Computed properties of P8SeS3 (Cm)

This crystal was built from P2Se (P21/m) by replacing 75% of the Se by S in an ordered pattern.

We optimised the atoms and lattice with plane-wave r2SCAN+D3(BJ) in our DFT code, keeping the symmetry. We then ran the hybrid HSE06+D3(BJ) (VASP) on the result. For comparison we relaxed it with rVV10 (our DFT code).

Computing times, on virtual CPUs of a shared AMD EPYC server
Method | k-points | One run
r2SCAN+D3(BJ) (our DFT code) | 4×4×4 | 67 s on 1 CPU
rVV10 (our DFT code) | 4×4×4 | 43 s on 1 CPU
r2SCAN+rVV10 (our DFT code) | 4×4×4 | 31 s on 1 CPU
M08-HX (VASP) | 3×3×2 | not given
HSE06+D3(BJ) (VASP) | 3×3×2 | not given
RPA@r2SCAN (VASP) | n/a | not given
One run is the wall time to compute the 12-atom cell from scratch, at fixed geometry with those k-points, plus any analysis of its bands, orbitals and charges, which differs between methods. The RPA's time for a cell covers about twenty starts of its program, on the primitive cell and several k-meshes, which count as one run.

The formation energy's elemental references include orthorhombic P and the S8 molecule.

The crystal is monoclinic (Cm). Its primitive cell in POSCAR format:
P8SeS3
1.0
-5.2596 3.281 0.0792
-5.2596 -3.281 0.0792
3.096 0 6.8832
P S Se
8 3 1
Direct
0.412 0.6612 0.1065
0.9112 0.162 0.1065
0.0883 0.8383 0.8893
0.5859 0.3359 0.8888
0.1287 0.3883 0.1355
0.6383 0.8787 0.1355
0.3644 0.1144 0.8603
0.866 0.616 0.8614
0.5449 0.7942 0.6546
0.0442 0.2949 0.6546
0.954 0.704 0.3418
0.4621 0.2121 0.3653

At 0 K, r2SCAN+D3(BJ) finds no imaginary vibration at the zone centre. The RPA's numerical error is about 5 meV per atom in a crystal with a clear gap and 15 in one without, or at times three times that, so it doesn't resolve smaller differences. In RPA@r2SCAN (VASP), at the r2SCAN+D3(BJ) geometry, this crystal's formation energy from the elements is −0.059 eV/atom, and its energy of mixing from P2Se and P2S in the P21/m structure is 0.8 meV/atom.

Property | r2SCAN+D3(BJ) | HSE06+D3(BJ) | rVV10
Band gap (eV) | 0.54 | 0.87 | 0.05
Formation energy (eV/atom) | −0.080 | n/a | −0.060
Volume per atom (Å³) | 19.93 | n/a | 21.23
Bulk modulus (GPa) | n/a | n/a | 29

In r2SCAN+D3(BJ) the gap is indirect; the valence edge is mainly P p and S p; the conduction edge is mainly P p. M08-HX typically makes a semiconductor's gap 2.1 eV too wide. The hybrid M08-HX in the program VASP disagrees on the band gap, giving 2.46 eV.